Computed properties of SiAsS (P-1)

The starting structure is a calculated one from the Alexandria database (agm001013976).

The geometry is from HSE06+D3 (VASP, 370 eV cutoff) under symmetry constraints. Values from r2SCAN+D3(BJ) (our DFT code) and the machine-learned potential PET-MAD-S 1.6+D3(BJ) follow a separate relaxation.

Computing times, on virtual CPUs of a shared AMD EPYC server
Method | k-points | One run
HSE06+D3 (VASP) | 4×3×3 | not given
r2SCAN+D3(BJ) (our DFT code) | 6×5×5 | 41 s on 1 CPU
GLLB-SC (GPAW) | 6×5×5 | not given
DD-r2SCANH (our DFT code) | 3×3×3 | 53 s on 1 CPU
PET-MAD-S 1.6+D3(BJ) | n/a | under 1 s on 1 CPU
One run is the wall time to compute the 6-atom cell from scratch, at fixed geometry with those k-points, plus any analysis of its bands, orbitals and charges, which differs between methods. One run of DD-r2SCANH (our DFT code) leaves out the run for its permittivity. Semilocal runs correct the energies, forces and stresses of HSE06+D3 (VASP) for a coarse k-mesh, and a single run's time leaves them out.

The formation energy's elemental references include the S8 molecule. HSE06+D3 (VASP): In tests on layered crystals, this functional mostly had a layer's own lattice within 1%, but put the layers 2 to 3% too far apart. The HSE06+D3 k-mesh is coarse, which can put its gap about 0.05 eV off.

The crystal is triclinic (P-1). Its primitive cell in JSON:
{"lattice_angstrom": [[4.4069, -0.0031, -0.0308], [0.01, 5.8339, 0.0219], [1.2078, 2.5445, 5.5821]], "species": ["Si", "Si", "S", "S", "As", "As"], "fractional": [[0.0002, 0.2602, 0.4993], [0.9998, 0.7398, 0.5007], [0.1303, 0.3907, 0.7468], [0.8697, 0.6093, 0.2532], [0.3959, 0.0807, 0.3149], [0.6041, 0.9193, 0.6851]]}

Property | Method and value
Band gap (eV) | HSE06+D3 gives 2.01, r2SCAN+D3(BJ) gives 1.50
Formation energy (eV/atom) | r2SCAN+D3(BJ) gives −0.402, PET-MAD-S 1.6+D3(BJ) gives −0.419
Volume per atom (Å³) | HSE06+D3 gives 23.91, r2SCAN+D3(BJ) gives 23.10, PET-MAD-S 1.6+D3(BJ) gives 23.09
Bulk modulus (GPa) | PET-MAD-S 1.6+D3(BJ) gives 22

In HSE06+D3 the gap is indirect. LDA in the program GPAW disagrees on the volume per atom, giving 21.33 Å³.

At 0 K, HSE06+D3 finds no imaginary vibration at the zone centre.